Relaxed structures from a DFT study of interstitial H in PbTiO3 (P4mm)

They can include metastable forms and reference structures, such as a clean host or a free molecule. Learned potentials proposed many of the starting structures, and made any amorphous part.

A periodic cell (HO36Pb12Ti12, net moment 1 μB), relaxed in HSE06:
61
Lattice="7.6846 -3.8423 4.4826 3.8423 7.6846 -4.4826 -3.8423 7.6846 4.4826" pbc="T T T"
Pb 3.844 7.685 -4.363
O 3.833 5.75 -2.809
Ti 5.772 5.753 -2.358
O 1.917 1.937 -0.645
O 1.92 5.757 -0.624
O 5.796 5.775 -0.639
O 1.96 9.581 -0.595
Pb 0.016 3.826 0.144
Pb 3.838 3.841 0.124
Pb 7.684 3.846 0.137
Pb 0.008 7.681 0.138
Pb -0.006 11.534 0.136
Pb 3.865 11.51 0.116
Pb 7.73 7.637 0.236
Pb 3.845 7.681 0.151
O 1.868 -0.008 1.613
O 3.851 1.974 1.617
O 5.749 0.012 1.655
O 0.006 1.911 1.687
O 7.684 1.92 1.672
O 1.916 3.841 1.676
O 9.61 3.839 1.683
O 5.776 3.851 1.681
O 7.696 5.748 1.725
O -0.004 5.767 1.684
O 3.845 5.756 1.687
O 1.918 7.677 1.681
O 5.768 7.677 1.681
O -0.004 9.601 1.669
O 3.839 9.6 1.686
O 1.913 11.527 1.681
Ti 5.772 1.923 2.13
Ti 9.609 1.922 2.137
Ti 1.923 5.756 2.138
Ti 1.922 9.608 2.129
Ti 5.754 9.613 2.132
Ti 1.93 1.914 2.176
Ti 9.633 5.744 2.169
Ti 5.756 5.753 2.159
H 3.25 0.571 2.917
O 5.756 1.904 3.848
O 1.925 9.615 3.849
O 5.738 -1.878 3.859
O 1.812 2.037 3.9
O -1.933 5.788 3.862
O 1.918 5.755 3.858
O 5.747 5.759 3.878
O 5.765 9.597 3.851
Pb 3.829 3.845 4.625
Pb -0.001 7.693 4.586
Pb 3.837 7.695 4.605
O -0.008 5.785 6.146
O 5.756 7.688 6.145
O 5.78 -0.006 6.209
O 3.841 1.917 6.155
O 5.756 3.844 6.154
O 1.91 3.855 6.183
O 3.827 5.772 6.157
Ti 5.765 1.934 6.629
Ti 1.906 5.78 6.618
Ti 5.755 5.77 6.605

A periodic cell (HO36Pb12Ti12, charge -1), relaxed in HSE06:
61
Lattice="7.6846 -3.8423 4.4826 3.8423 7.6846 -4.4826 -3.8423 7.6846 4.4826" pbc="T T T"
Pb 3.835 7.7 -4.374
O 3.819 5.731 -2.81
Ti 5.778 5.762 -2.376
Ti 1.96 9.586 -2.276
O 1.902 1.943 -0.677
O 5.816 5.812 -0.654
O 1.901 5.758 -0.624
O 1.979 9.562 -0.553
Pb 3.836 3.851 0.111
Pb 0.012 7.66 0.141
Pb 0 11.544 0.135
Pb 3.881 11.494 0.068
Pb 0.06 3.773 0.21
Pb 7.693 3.852 0.151
Pb 7.744 7.626 0.163
Pb 3.858 7.677 0.152
O 1.832 -0.047 1.52
O 3.881 2.012 1.523
O 5.746 0.018 1.65
O 0.005 1.861 1.716
O 7.678 1.921 1.651
O 1.943 3.847 1.698
O 9.604 3.822 1.687
O 5.776 3.861 1.668
O 0.005 5.776 1.692
O 3.854 5.764 1.691
O 1.924 7.678 1.677
O 5.77 7.671 1.678
O -0.005 9.602 1.658
O 3.835 9.6 1.689
O 1.906 11.531 1.678
O 7.707 5.706 1.796
Ti 5.76 1.924 2.113
Ti 9.607 1.92 2.138
Ti 1.936 5.739 2.144
Ti 1.926 9.615 2.116
Ti 5.759 9.608 2.104
Ti 5.782 5.756 2.171
Ti 2.011 1.821 2.272
H 3.069 0.757 2.988
O 5.728 1.907 3.832
O 1.941 9.621 3.836
O 5.749 9.58 3.825
O 5.771 -1.897 3.852
O 1.93 5.746 3.867
O -1.951 5.788 3.86
O 5.739 5.762 3.891
O 1.724 2.134 4
Pb 3.824 3.832 4.615
Pb -0.016 7.697 4.587
Pb 3.836 7.7 4.587
O 3.85 1.92 6.149
O 5.758 3.839 6.147
O 3.824 5.771 6.135
O 5.744 7.687 6.123
O 1.909 3.864 6.187
O -0.003 5.803 6.16
O 5.83 -0.021 6.284
Ti 5.763 1.913 6.632
Ti 1.911 5.778 6.612
Ti 5.751 5.765 6.573

A periodic cell (HO36Pb12Ti12, net moment 1 μB), relaxed in HSE06:
61
Lattice="7.6846 -3.8423 4.4826 3.8423 7.6846 -4.4826 -3.8423 7.6846 4.4826" pbc="T T T"
Pb 3.828 7.725 -4.246
O 3.849 5.789 -2.792
Ti 5.774 5.767 -2.335
O 1.924 1.929 -0.623
O 1.932 5.756 -0.628
O 5.8 5.784 -0.609
O 1.885 9.633 -0.624
Pb 0.033 3.824 0.091
Pb 3.86 3.824 0.111
Pb 7.702 3.793 0.129
Pb 7.67 7.583 0.073
Pb -0.008 7.725 0.096
Pb 3.832 7.697 0.13
Pb -0.033 11.572 0.127
Pb 3.848 11.539 0.161
O 0.04 5.73 1.646
O 5.774 7.645 1.646
O -0.013 9.626 1.639
O 3.747 9.597 1.641
O 1.901 0.026 1.697
O 5.764 0.019 1.693
O 3.834 1.922 1.688
O 7.671 1.937 1.724
O -0.013 1.958 1.685
O 1.933 3.843 1.659
O 5.742 3.839 1.677
O 9.616 3.866 1.71
O 7.692 5.749 1.66
O 3.837 5.755 1.656
O 1.876 7.673 1.663
O 1.899 11.563 1.691
Ti 9.604 1.92 2.131
Ti -1.778 5.758 2.146
Ti 1.954 5.779 2.113
Ti 5.768 5.788 2.109
Ti 9.586 5.794 2.144
Ti 1.905 9.617 2.123
Ti 1.933 1.946 2.159
Ti 5.752 1.929 2.176
Ti 5.665 9.597 2.234
O 1.967 5.75 3.841
O 5.742 5.765 3.845
O 5.745 -1.889 3.887
O 5.733 1.94 3.893
O 1.947 1.957 3.878
O -1.799 5.775 3.866
O 1.922 9.613 3.855
O 5.68 9.594 4.021
Pb 3.825 3.983 4.464
Pb 0.011 7.702 4.626
Pb 3.849 7.737 4.626
O 5.705 0.043 6.16
O 5.794 3.844 6.158
O 1.908 3.906 6.174
O -0.005 5.81 6.181
O 3.859 5.76 6.158
O 5.761 7.691 6.177
O 3.875 2.083 6.356
Ti 1.929 5.756 6.633
Ti 5.767 5.755 6.619
H 3.835 2.965 6.752

A periodic cell (HO36Pb12Ti12, charge +1), relaxed in DD-RSH-CAM:
61
Lattice="7.6846 -3.8423 4.4826 3.8423 7.6846 -4.4826 -3.8423 7.6846 4.4826" pbc="T T T"
Pb 3.847 7.73 -4.224
O 3.84 5.776 -2.791
Ti 5.771 5.763 -2.334
O 1.919 1.934 -0.631
O 1.942 5.766 -0.615
O 5.798 5.794 -0.622
O 1.894 9.63 -0.635
Pb 0.044 3.826 0.122
Pb 3.861 3.827 0.137
Pb 7.697 7.584 0.066
Pb -0.009 7.719 0.121
Pb 3.814 7.678 0.103
Pb 3.833 11.561 0.14
Pb 7.682 3.814 0.162
Pb -0.024 11.552 0.153
O 1.91 0.02 1.701
O 5.766 0.006 1.717
O 3.845 1.925 1.703
O 7.677 1.938 1.723
O -0.004 1.952 1.692
O 1.954 3.852 1.678
O 5.747 3.856 1.708
O 9.609 3.86 1.702
O 0.048 5.747 1.669
O 3.86 5.801 1.665
O 7.681 5.777 1.661
O 1.907 7.694 1.667
O 5.798 7.731 1.669
O -0.016 9.622 1.664
O 3.792 9.601 1.668
O 1.912 11.545 1.69
Ti -1.772 5.753 2.144
Ti 1.959 5.784 2.12
Ti 5.771 5.78 2.122
Ti 9.591 5.789 2.145
Ti 1.874 9.616 2.138
Ti 5.609 9.587 2.147
Ti 1.944 1.946 2.168
Ti 5.76 1.927 2.181
Ti 9.601 1.92 2.161
O 1.975 5.747 3.835
O -1.792 5.763 3.849
O 5.749 5.768 3.833
O 1.9 9.615 3.846
O 5.736 -1.892 3.869
O 5.739 1.94 3.887
O 1.961 1.967 3.872
O 5.633 9.594 3.854
Pb 3.827 3.967 4.471
Pb 0.004 7.7 4.649
Pb 3.823 7.716 4.658
O 5.718 0.042 6.16
O 1.907 3.842 6.181
O 5.779 3.837 6.166
O 3.837 5.741 6.162
O 0.001 5.779 6.18
O 5.747 7.695 6.177
O 3.84 2.08 6.371
Ti 1.921 5.755 6.638
Ti 5.75 5.753 6.626
H 3.831 2.936 6.794

A periodic cell (HO36Pb12Ti12, net moment 1 μB), relaxed in DD-RSH-CAM:
61
Lattice="7.6846 -3.8423 4.4826 3.8423 7.6846 -4.4826 -3.8423 7.6846 4.4826" pbc="T T T"
Pb 3.83 7.704 -4.341
O 3.828 5.768 -2.814
Ti 5.766 5.78 -2.382
O 5.794 5.805 -0.677
O 1.903 1.947 -0.648
O 1.911 5.775 -0.637
O 1.944 9.588 -0.594
Pb 3.835 3.848 0.128
Pb 3.853 11.529 0.138
Pb -0.016 3.847 0.16
Pb 7.669 3.861 0.163
Pb -0.01 7.688 0.158
Pb 3.847 7.685 0.16
Pb -0.018 11.544 0.164
Pb 7.666 7.685 0.292
O 1.888 0.013 1.605
O 5.776 0.016 1.624
O 3.836 1.963 1.61
O -0.016 1.926 1.685
O 7.668 1.94 1.685
O 1.901 3.852 1.666
O 5.75 3.856 1.688
O 9.597 3.857 1.698
O 7.673 5.749 1.75
O -0.016 5.778 1.688
O 3.836 5.76 1.686
O 1.913 7.688 1.681
O 5.725 7.688 1.737
O -0.012 9.615 1.672
O 3.841 9.617 1.675
O 1.911 11.54 1.655
Ti 1.919 1.929 2.115
Ti 5.749 1.925 2.131
Ti 9.591 1.937 2.138
Ti 1.919 5.77 2.131
Ti 1.917 9.62 2.115
Ti 5.74 5.754 2.183
Ti 9.604 5.759 2.18
Ti 5.739 9.628 2.174
H 3.823 0.072 2.791
O 5.714 -1.87 3.83
O 1.942 1.904 3.821
O 5.723 1.91 3.836
O 1.919 5.762 3.836
O 1.925 9.636 3.82
O 5.721 5.739 3.889
O -1.917 5.793 3.874
O 5.724 9.635 3.88
Pb -0.008 7.7 4.576
Pb 3.828 7.703 4.622
Pb 3.829 3.844 4.651
O -0.006 5.756 6.095
O 5.77 0.009 6.22
O 3.825 1.946 6.214
O 5.75 3.849 6.176
O 1.903 3.851 6.176
O 3.824 5.771 6.166
O 5.746 7.698 6.157
Ti 1.9 5.785 6.609
Ti 5.739 5.777 6.609
Ti 5.759 1.937 6.651

A periodic cell (HO36Pb12Ti12, charge -1), relaxed in DD-RSH-CAM:
61
Lattice="7.6846 -3.8423 4.4826 3.8423 7.6846 -4.4826 -3.8423 7.6846 4.4826" pbc="T T T"
Pb 3.84 7.701 -4.354
O 3.818 5.731 -2.812
Ti 5.778 5.758 -2.38
Ti 1.956 9.586 -2.277
O 1.903 1.941 -0.693
O 5.814 5.811 -0.671
O 1.902 5.757 -0.639
O 1.979 9.56 -0.567
Pb 3.834 3.846 0.13
Pb 0.001 11.546 0.15
Pb 3.885 11.489 0.078
Pb 0.061 3.771 0.226
Pb 7.695 3.853 0.166
Pb 7.745 7.625 0.17
Pb 0.012 7.658 0.157
Pb 3.857 7.675 0.166
O 1.832 -0.049 1.53
O 3.884 2.012 1.534
O 7.68 1.922 1.65
O 5.748 0.018 1.65
O 0 1.863 1.716
O 9.604 3.822 1.691
O 1.943 3.853 1.697
O 5.779 3.862 1.669
O 0.006 5.776 1.694
O 3.854 5.765 1.694
O 1.925 7.679 1.675
O 5.769 7.67 1.675
O -0.004 9.601 1.658
O 3.834 9.6 1.684
O 1.905 11.53 1.677
O 7.705 5.706 1.792
Ti 5.763 1.925 2.11
Ti 9.608 1.919 2.136
Ti 1.936 5.743 2.144
Ti 1.926 9.615 2.114
Ti 5.759 9.608 2.1
Ti 5.782 5.756 2.169
Ti 2.009 1.822 2.279
H 3.056 0.769 3.001
O 5.771 -1.9 3.832
O 5.727 1.909 3.815
O -1.951 5.791 3.847
O 1.939 9.62 3.821
O 5.749 9.58 3.807
O 1.931 5.748 3.854
O 5.74 5.762 3.877
O 1.714 2.144 3.994
Pb 3.826 3.832 4.63
Pb -0.018 7.696 4.606
Pb 3.838 7.699 4.602
O 3.85 1.92 6.147
O 5.759 3.838 6.147
O 3.826 5.77 6.133
O 5.746 7.686 6.124
O 1.911 3.863 6.18
O -0.002 5.804 6.161
O 5.829 -0.022 6.282
Ti 5.763 1.911 6.631
Ti 1.911 5.776 6.606
Ti 5.752 5.764 6.57

A periodic cell (HO36Pb12Ti12, net moment 1 μB), relaxed in DD-RSH-CAM:
61
Lattice="7.6846 -3.8423 4.4826 3.8423 7.6846 -4.4826 -3.8423 7.6846 4.4826" pbc="T T T"
Pb 3.824 7.72 -4.232
O 3.854 5.787 -2.793
Ti 5.777 5.768 -2.338
O 1.927 5.751 -0.656
O 1.925 1.932 -0.636
O 5.808 5.79 -0.624
O 1.883 9.633 -0.639
Pb 0.035 3.829 0.105
Pb 3.86 3.828 0.122
Pb 7.704 3.787 0.144
Pb 7.661 7.572 0.091
Pb -0.002 7.724 0.108
Pb 3.838 7.707 0.143
Pb -0.033 11.573 0.146
Pb 3.85 11.532 0.179
O 0.043 5.736 1.649
O 5.768 7.632 1.642
O -0.017 9.624 1.642
O 3.735 9.599 1.634
O 1.902 0.026 1.694
O 5.764 0.018 1.694
O 3.835 1.925 1.688
O 7.669 1.935 1.719
O -0.012 1.952 1.683
O 1.934 3.842 1.655
O 5.743 3.839 1.676
O 9.614 3.87 1.703
O 3.838 5.755 1.653
O 7.689 5.754 1.66
O 1.885 7.675 1.662
O 1.9 11.562 1.692
Ti 9.605 1.921 2.114
Ti -1.773 5.755 2.146
Ti 1.953 5.777 2.105
Ti 5.764 5.778 2.111
Ti 9.585 5.794 2.142
Ti 1.896 9.617 2.123
Ti 1.933 1.945 2.152
Ti 5.753 1.93 2.168
Ti 5.658 9.596 2.254
O 1.975 5.743 3.821
O 5.737 5.756 3.832
O 1.917 9.612 3.838
O 5.741 -1.883 3.875
O 5.738 1.943 3.874
O 1.949 1.961 3.858
O -1.79 5.775 3.851
O 5.676 9.59 4.046
Pb 3.813 4 4.481
Pb 0.01 7.7 4.643
Pb 3.853 7.747 4.639
O 5.712 0.042 6.162
O 5.797 3.842 6.162
O 1.91 3.918 6.168
O -0.004 5.809 6.18
O 3.854 5.763 6.159
O 5.762 7.685 6.175
O 3.878 2.085 6.37
Ti 1.923 5.764 6.637
Ti 5.762 5.752 6.619
H 3.849 2.957 6.767
